Computed properties of KAlTe2 (Immm)

This crystal was modelled from CsAlTe2 (C2/c) by replacing Cs by K, then relaxing it anew from a structure of space group Immm.

VASP relaxed the cell in r2SCAN, with PBE PAW potentials (Al, K_sv, Te), a 450 eV cutoff, Gaussian smearing of 0.02 eV. A copy was also relaxed with the hybrid HSE06 (VASP), PBEsol (VASP) and the machine-learned potential SevenNet-l3i5+D3(BJ).

Computing times, on virtual CPUs of a shared Intel Xeon server
Method | k-points | One run
r2SCAN (VASP) | 5×5×5 | 3.8 min on 2 CPUs
PBEsol (VASP) | 5×5×5 | 2.6 min on 1 CPU
r2SCAN+D3(BJ) (VASP) | 5×5×5 | 12 min on 1 CPU
SCAN+rVV10 (VASP) | 5×5×5 | 3.8 min on 2 CPUs
HSE06 (VASP) | 2×2×2 | 7.9 min on 1 CPU
DD-r2SCANH (VASP) | 3×3×3 | 2.6 min on 6 CPUs
SevenNet-l3i5+D3(BJ) | n/a | under 1 s on 1 CPU
One run is the wall time to compute the 8-atom cell from scratch, at fixed geometry with those k-points, plus any analysis of its bands, orbitals and charges, which differs between methods. One run of DD-r2SCANH (VASP) leaves out the run for its permittivity. Semilocal runs correct the energies, forces and stresses of HSE06 (VASP) for a coarse k-mesh, and a single run's time leaves them out.

A machine-learned potential finds that this structure, once disturbed, distorts and gains at least 47 meV per atom. Spin-orbit coupling is left out of the properties listed below, though the crystal holds Te. The HSE06 k-mesh is coarse, which can put its gap about 0.1 eV off.

The crystal is orthorhombic (Immm). Its primitive cell in POSCAR format:
KAlTe2
1.0
-3.2415 3.9281 6.261
3.2415 -3.9281 6.261
3.2415 3.9281 -6.261
Al Te K
2 4 2
Direct
0 0.2491 0.2491
0 0.7509 0.7509
0.2597 0 0.2597
0.7403 0 0.7403
0.1662 0.6662 0.5
0.8338 0.3338 0.5
0.2873 0.2873 0
0.7127 0.7127 0

K has 6 Te at 3.58 to 4.14 Å; Al has 4 Te at 2.60 to 2.64 Å.

Property | r2SCAN | HSE06 | PBEsol | SevenNet-l3i5+D3(BJ)
Band gap (eV) | 1.62 | 2.07 | 1.12 | n/a
Formation energy (eV/atom) | −0.893 | −0.876 | −0.685 | −0.738
Volume per atom (Å³) | 39.86 | 40.63 | 38.13 | 35.89

In r2SCAN the gap is indirect; the valence edge is mainly Te p; the conduction edge is mainly Al s and Te p. The hybrid DD-r2SCANH in the program VASP disagrees on the band gap, giving 2.64 eV.

At 0 K, r2SCAN finds a vibration that is very soft or unstable. In r2SCAN another structure, of space group I4/mcm, lies 67 meV/atom lower.